Crystal record: RuCoSi (P4/nmm)

The starting structure is a calculated one from the Alexandria database (agm005693247).

Structure relaxed by PBEsol in the program VASP. Also run on that structure: r2SCAN-L (VASP) and r2SCAN (VASP). Relaxed separately: the machine-learned potential SevenNet-l3i5.

Computing times, on virtual CPUs of a shared Intel Xeon server
Method | k-points | One run
PBEsol (VASP) | 11×11×7 | not given
r2SCAN-L (VASP) | 11×11×7 | not given
r2SCAN (VASP) | 11×11×7 | not given
SevenNet-l3i5 | n/a | under 1 s on 1 CPU
PBEsol+DMFT (w2dynamics) | 16×16×10 | 11 min on 8 CPUs
One run is the wall time to compute the 6-atom cell from scratch, at fixed geometry with those k-points, plus any analysis of its bands, orbitals and charges, which differs between methods. DMFT's k-points and times are for primitive cells, which can have fewer atoms, and one run covers its bands and all the iterations of its loop.

r2SCAN-L is an orbital-free form of r2SCAN, which takes the density's Laplacian in place of the kinetic energy density. The density of states is a broadened average over interpolated bands, and can be 20% or more from the value at the Fermi level itself. The spins were started parallel, and another order may lie lower.

Tetragonal, P4/nmm (No. 129, origin choice 1), with a = 3.509 Å, c = 5.806 Å
Si 2c (0, 1/2, 0.255)
Co 2a (0, 0, 0)
Ru 2c (1/2, 0, 0.341)

Formation energy (eV/atom): PBEsol gives −0.410, SevenNet-l3i5 gives −0.409
Spin moment per atom (μB): PBEsol gives 0.16, r2SCAN-L gives 0.39, r2SCAN gives 0.52
Volume per atom (Å³): PBEsol gives 11.91, SevenNet-l3i5 gives 12.48
Bulk modulus (GPa): SevenNet-l3i5 gives 153
Density of states at E_F (states/eV per atom): PBEsol gives 1.26, r2SCAN-L gives 0.90, r2SCAN gives 0.73

It has no band gap in PBEsol, and the states at the Fermi level are mainly Ru d and Co d. Dynamical mean-field theory (PBEsol+DMFT in w2dynamics; U = 7.3 eV and J = 0.88 eV on Co d; U = 4.7 eV and J = 0.62 eV on Ru d) describes the paramagnet at 600 K. Such results depend on U and J. The paramagnet is a Fermi liquid. It has a mass enhancement of 1.5 and no large unscreened d moment.

At 0 K, SevenNet-l3i5 finds no imaginary vibration in a supercell of 48 atoms.